Relaxed structures: TaWV2S8

In TaWV2S8, every V atom was replaced by Ti, Nb or Mo. Each began in the structure of TaWV2S8, and the atoms and the lattice relaxed within its symmetry.

TaWV2S8 (P3m1), spin-polarized, relaxed in LDA (VASP) (doubtful):
{"group": "P3m1", "cell": {"a": 3.157, "c": 23.41}, "sites": [["S", "1a", 0, 0, 0.0625], ["S", "1a", 0, 0, 0.1954], ["S", "1a", 0, 0, 0.5593], ["S", "1a", 0, 0, 0.6828], ["S", "1c", "2/3", "1/3", 0.3164], ["S", "1c", "2/3", "1/3", 0.4399], ["S", "1c", "2/3", "1/3", 0.8034], ["S", "1c", "2/3", "1/3", 0.94], ["Ta", "1a", 0, 0, 0.8717], ["V", "1a", 0, 0, 0.3782], ["V", "1c", "2/3", "1/3", 0.6212], ["W", "1c", "2/3", "1/3", 0.129]]}

TaWTi2S8 (P3m1), relaxed in rVV10 (our DFT code):
{"group": "P3m1", "cell": {"a": 3.324, "c": 24.528}, "sites": [["S", "1a", 0, 0, 0.0633], ["S", "1a", 0, 0, 0.1893], ["S", "1a", 0, 0, 0.5619], ["S", "1a", 0, 0, 0.6861], ["S", "1c", "2/3", "1/3", 0.3129], ["S", "1c", "2/3", "1/3", 0.4371], ["S", "1c", "2/3", "1/3", 0.8099], ["S", "1c", "2/3", "1/3", 0.9393], ["Ta", "1a", 0, 0, 0.8744], ["Ti", "1a", 0, 0, 0.3753], ["Ti", "1c", "2/3", "1/3", 0.624], ["W", "1c", "2/3", "1/3", 0.1264]]}

TaWTi2S8 (P3m1), relaxed in HSE06+D3(BJ) (our DFT code):
{"group": "P3m1", "cell": {"a": 3.236, "c": 23.579}, "sites": [["S", "1a", 0, 0, 0.0613], ["S", "1a", 0, 0, 0.1903], ["S", "1a", 0, 0, 0.5612], ["S", "1a", 0, 0, 0.6881], ["S", "1c", "2/3", "1/3", 0.3115], ["S", "1c", "2/3", "1/3", 0.4385], ["S", "1c", "2/3", "1/3", 0.8081], ["S", "1c", "2/3", "1/3", 0.9409], ["Ta", "1a", 0, 0, 0.8743], ["Ti", "1a", 0, 0, 0.3751], ["Ti", "1c", "2/3", "1/3", 0.6248], ["W", "1c", "2/3", "1/3", 0.1258]]}

TaWNb2S8 (P3m1), relaxed in SCAN+rVV10 (VASP):
{"group": "P3m1", "cell": {"a": 3.284, "c": 24.718}, "sites": [["Nb", "1a", 0, 0, 0.3744], ["Nb", "1c", "2/3", "1/3", 0.625], ["S", "1a", 0, 0, 0.0637], ["S", "1a", 0, 0, 0.1865], ["S", "1a", 0, 0, 0.5617], ["S", "1a", 0, 0, 0.6884], ["S", "1c", "2/3", "1/3", 0.3109], ["S", "1c", "2/3", "1/3", 0.4377], ["S", "1c", "2/3", "1/3", 0.8126], ["S", "1c", "2/3", "1/3", 0.9385], ["Ta", "1a", 0, 0, 0.8754], ["W", "1c", "2/3", "1/3", 0.1251]]}

TaWMo2S8 (P3m1), relaxed in LDA (VASP):
{"group": "P3m1", "cell": {"a": 3.166, "c": 24.033}, "sites": [["Mo", "1a", 0, 0, 0.3755], ["Mo", "1c", "2/3", "1/3", 0.6246], ["S", "1a", 0, 0, 0.0609], ["S", "1a", 0, 0, 0.19], ["S", "1a", 0, 0, 0.5605], ["S", "1a", 0, 0, 0.6887], ["S", "1c", "2/3", "1/3", 0.3114], ["S", "1c", "2/3", "1/3", 0.4396], ["S", "1c", "2/3", "1/3", 0.8081], ["S", "1c", "2/3", "1/3", 0.9408], ["Ta", "1a", 0, 0, 0.8745], ["W", "1c", "2/3", "1/3", 0.1255]]}

TaWMo2S8 (P3m1), relaxed in SCAN+rVV10 (VASP):
{"group": "P3m1", "cell": {"a": 3.204, "c": 24.802}, "sites": [["Mo", "1a", 0, 0, 0.3751], ["Mo", "1c", "2/3", "1/3", 0.6248], ["S", "1a", 0, 0, 0.0629], ["S", "1a", 0, 0, 0.1873], ["S", "1a", 0, 0, 0.5627], ["S", "1a", 0, 0, 0.687], ["S", "1c", "2/3", "1/3", 0.3129], ["S", "1c", "2/3", "1/3", 0.4372], ["S", "1c", "2/3", "1/3", 0.8111], ["S", "1c", "2/3", "1/3", 0.9389], ["Ta", "1a", 0, 0, 0.875], ["W", "1c", "2/3", "1/3", 0.1251]]}

TaWMo2S8 (P3m1), held on the lattice of TaWV2S8, relaxed in r2SCAN+D3(BJ) (our DFT code):
{"group": "P3m1", "cell": {"a": 3.212, "c": 24.338}, "sites": [["Mo", "1a", 0, 0, 0.3753], ["Mo", "1c", "2/3", "1/3", 0.6242], ["S", "1a", 0, 0, 0.0624], ["S", "1a", 0, 0, 0.1892], ["S", "1a", 0, 0, 0.561], ["S", "1a", 0, 0, 0.6874], ["S", "1c", "2/3", "1/3", 0.3121], ["S", "1c", "2/3", "1/3", 0.4385], ["S", "1c", "2/3", "1/3", 0.8096], ["S", "1c", "2/3", "1/3", 0.9398], ["Ta", "1a", 0, 0, 0.8747], ["W", "1c", "2/3", "1/3", 0.1258]]}

TaWMo2S8 (P3m1), held on the lattice of TaWV2S8, relaxed in rVV10 (our DFT code):
{"group": "P3m1", "cell": {"a": 3.255, "c": 24.442}, "sites": [["Mo", "1a", 0, 0, 0.3753], ["Mo", "1c", "2/3", "1/3", 0.6241], ["S", "1a", 0, 0, 0.0617], ["S", "1a", 0, 0, 0.19], ["S", "1a", 0, 0, 0.5603], ["S", "1a", 0, 0, 0.688], ["S", "1c", "2/3", "1/3", 0.3114], ["S", "1c", "2/3", "1/3", 0.4392], ["S", "1c", "2/3", "1/3", 0.8089], ["S", "1c", "2/3", "1/3", 0.9405], ["Ta", "1a", 0, 0, 0.8747], ["W", "1c", "2/3", "1/3", 0.1259]]}

TaWMo2S8 (P3m1), held on the lattice of TaWV2S8, relaxed in SCAN+rVV10 (VASP):
{"group": "P3m1", "cell": {"a": 3.208, "c": 24.503}, "sites": [["Mo", "1a", 0, 0, 0.3755], ["Mo", "1c", "2/3", "1/3", 0.6237], ["S", "1a", 0, 0, 0.063], ["S", "1a", 0, 0, 0.1888], ["S", "1a", 0, 0, 0.5608], ["S", "1a", 0, 0, 0.6866], ["S", "1c", "2/3", "1/3", 0.3127], ["S", "1c", "2/3", "1/3", 0.4383], ["S", "1c", "2/3", "1/3", 0.8104], ["S", "1c", "2/3", "1/3", 0.9395], ["Ta", "1a", 0, 0, 0.8749], ["W", "1c", "2/3", "1/3", 0.1259]]}

TaWMo2S8 (P3m1), held on the lattice of TaWV2S8, relaxed in HSE06+D3(BJ) (our DFT code):
{"group": "P3m1", "cell": {"a": 3.162, "c": 23.521}, "sites": [["Mo", "1a", 0, 0, 0.3752], ["Mo", "1c", "2/3", "1/3", 0.6241], ["S", "1a", 0, 0, 0.0602], ["S", "1a", 0, 0, 0.1915], ["S", "1a", 0, 0, 0.5591], ["S", "1a", 0, 0, 0.6893], ["S", "1c", "2/3", "1/3", 0.3101], ["S", "1c", "2/3", "1/3", 0.4404], ["S", "1c", "2/3", "1/3", 0.8072], ["S", "1c", "2/3", "1/3", 0.9423], ["Ta", "1a", 0, 0, 0.8747], ["W", "1c", "2/3", "1/3", 0.1259]]}
